Relaxed structures: GaAl6As5Sb2

In GaAl6As5Sb2, every Sb atom was replaced by P or Bi. Each began in the structure of GaAl6As5Sb2, and the atoms and the lattice relaxed within its symmetry.

GaAl6As5Sb2 (R3m), relaxed in r2SCAN:
{"group": "R3m", "cell": {"a": 4.115, "c": 70.64}, "sites": [["Al", "3a", 0, 0, 0.1429], ["Al", "3a", 0, 0, 0.2866], ["Al", "3a", 0, 0, 0.4305], ["Al", "3a", 0, 0, 0.5741], ["Al", "3a", 0, 0, 0.7116], ["Al", "3a", 0, 0, 0.9991], ["As", "3a", 0, 0, 0.034], ["As", "3a", 0, 0, 0.1777], ["As", "3a", 0, 0, 0.3214], ["As", "3a", 0, 0, 0.4653], ["As", "3a", 0, 0, 0.6089], ["Ga", "3a", 0, 0, 0.8556], ["Sb", "3a", 0, 0, 0.7493], ["Sb", "3a", 0, 0, 0.8929]]}

GaAl6As5P2 (R3m), relaxed in PBEsol:
{"group": "R3m", "cell": {"a": 3.969, "c": 68.056}, "sites": [["Al", "3a", 0, 0, 0.2845], ["Al", "3a", 0, 0, 0.4298], ["Al", "3a", 0, 0, 0.5722], ["Al", "3a", 0, 0, 0.7147], ["Al", "3a", 0, 0, 0.8571], ["Al", "3a", 0, 0, 0.9996], ["As", "3a", 0, 0, 0.3937], ["As", "3a", 0, 0, 0.5361], ["As", "3a", 0, 0, 0.6786], ["As", "3a", 0, 0, 0.821], ["As", "3a", 0, 0, 0.9636], ["Ga", "3a", 0, 0, 0.142], ["P", "3a", 0, 0, 0.1073], ["P", "3a", 0, 0, 0.2497]]}

GaAl6As5Bi2 (R3m), relaxed in PBEsol:
{"group": "R3m", "cell": {"a": 4.141, "c": 71.298}, "sites": [["Al", "3a", 0, 0, 0.1429], ["Al", "3a", 0, 0, 0.287], ["Al", "3a", 0, 0, 0.4312], ["Al", "3a", 0, 0, 0.5752], ["Al", "3a", 0, 0, 0.7107], ["Al", "3a", 0, 0, 0.9989], ["As", "3a", 0, 0, 0.0334], ["As", "3a", 0, 0, 0.1775], ["As", "3a", 0, 0, 0.3215], ["As", "3a", 0, 0, 0.4657], ["As", "3a", 0, 0, 0.6097], ["Bi", "3a", 0, 0, 0.7489], ["Bi", "3a", 0, 0, 0.8927], ["Ga", "3a", 0, 0, 0.8546]]}
